Relaxed structures: CdZn2Te3

One point defect at a time was put into CdZn2Te3: Zn-on-Cd antisite; Te vacancy (next to 4 Zn); F interstitial. The perfect cell has 24 atoms. Its lattice was held, and the atoms relaxed.

A neutral Zn-on-Cd antisite in CdZn2Te3 (P3m1), 24-atom cell, relaxed in PBEsol (VASP):
{"group": "P3m1", "cell": {"a": 8.77, "c": 10.814}, "sites": [["Cd", "3d", 0.5004, 0.0007, 0.5036], ["Te", "1a", 0, 0, 0.7475], ["Te", "1b", "1/3", "2/3", 0.3994], ["Te", "1c", "2/3", "1/3", 0.0893], ["Te", "3d", 0.1656, 0.3313, 0.0808], ["Te", "3d", 0.3196, 0.1598, 0.4078], ["Te", "3d", 0.5005, 0.0009, 0.7633], ["Zn", "1a", 0, 0, 0.5003], ["Zn", "1b", "1/3", "2/3", 0.1554], ["Zn", "1c", "2/3", "1/3", 0.8438], ["Zn", "3d", 0.1648, 0.3296, 0.836], ["Zn", "3d", 0.3307, 0.1654, 0.1633]]}

A neutral Te vacancy (next to 4 Zn) in CdZn2Te3 (P3m1), 24-atom cell, relaxed in r2SCAN (VASP):
23
Lattice="8.8394 0 0 -4.4197 7.6551 0 0 0 10.909" pbc="T T T"
Te 4.456 2.584 0.842
Te 2.247 6.411 0.842
Te -2.262 6.361 0.858
Zn 7.043 1.526 1.168
Zn 4.324 5.059 1.843
Zn 2.71 1.037 1.932
Zn 0.033 5.673 1.932
Te 6.735 1.348 4.047
Te 2.219 1.303 4.44
Te 0.018 5.114 4.44
Te 4.427 5.119 4.469
Cd 4.581 0.104 5.425
Cd 8.746 0.071 5.513
Cd 6.635 3.728 5.513
Cd 2.237 3.854 5.662
Te 4.409 0.005 8.27
Te 6.541 3.773 8.347
Te 4.318 7.622 8.347
Te 1.908 3.664 8.444
Zn -2.249 6.368 9.025
Zn 4.237 2.615 9.073
Zn 2.164 6.206 9.073
Zn -0.69 2.165 9.951

A neutral Te vacancy (next to 4 Zn) in CdZn2Te3 (P3m1), 24-atom cell, relaxed in PBEsol (VASP):
23
Lattice="8.7695 0 0 -4.3848 7.5946 0 0 0 10.8138" pbc="T T T"
Te -2.242 6.312 0.849
Te 4.481 2.562 0.858
Te 2.258 6.414 0.858
Zn 7.109 1.584 1.031
Zn 4.303 5.027 1.838
Zn 2.718 1.029 1.933
Zn 0.048 5.653 1.933
Te 6.683 1.338 3.974
Te 2.186 1.259 4.432
Te -0.018 5.078 4.432
Te 4.34 5.048 4.459
Cd 4.568 0.117 5.374
Cd 8.637 0.051 5.46
Cd 6.545 3.674 5.46
Cd 2.152 3.785 5.631
Te -0.026 7.591 8.2
Te 6.454 3.73 8.267
Te 4.255 7.538 8.267
Te 1.832 3.6 8.426
Zn -2.252 6.306 8.932
Zn 4.18 2.562 9.035
Zn 2.107 6.154 9.035
Zn -0.506 2.25 9.731

A neutral F interstitial in CdZn2Te3 (P3m1), 24-atom cell, spin-polarized, relaxed in r2SCAN (VASP):
{"group": "P3m1", "cell": {"a": 8.839, "c": 10.909}, "sites": [["Cd", "1a", 0, 0, 0.5132], ["Cd", "3d", 0.5089, 0.0178, 0.5182], ["F", "1c", "2/3", "1/3", 0.6021], ["Te", "1a", 0, 0, 0.7723], ["Te", "1b", "1/3", "2/3", 0.4174], ["Te", "1c", "2/3", "1/3", 0.0765], ["Te", "3d", 0.0122, 0.5061, 0.7756], ["Te", "3d", 0.167, 0.3339, 0.094], ["Te", "3d", 0.3286, 0.1643, 0.4028], ["Zn", "1b", "1/3", "2/3", 0.1757], ["Zn", "1c", "2/3", "1/3", 0.7905], ["Zn", "3d", 0.1664, 0.3328, 0.8529], ["Zn", "3d", 0.3411, 0.1705, 0.1614]]}

A neutral F interstitial in CdZn2Te3 (P3m1), 24-atom cell, spin-polarized, relaxed in PBEsol (VASP):
{"group": "P3m1", "cell": {"a": 8.77, "c": 10.814}, "sites": [["Cd", "1a", 0, 0, 0.5117], ["Cd", "3d", 0.5077, 0.0154, 0.5181], ["F", "1c", "2/3", "1/3", 0.6044], ["Te", "1a", 0, 0, 0.7713], ["Te", "1b", "1/3", "2/3", 0.4176], ["Te", "1c", "2/3", "1/3", 0.0734], ["Te", "3d", 0.0122, 0.5061, 0.7754], ["Te", "3d", 0.1669, 0.3338, 0.0941], ["Te", "3d", 0.33, 0.165, 0.4031], ["Zn", "1b", "1/3", "2/3", 0.1753], ["Zn", "1c", "2/3", "1/3", 0.7961], ["Zn", "3d", 0.1662, 0.3325, 0.8524], ["Zn", "3d", 0.3412, 0.1706, 0.1612]]}
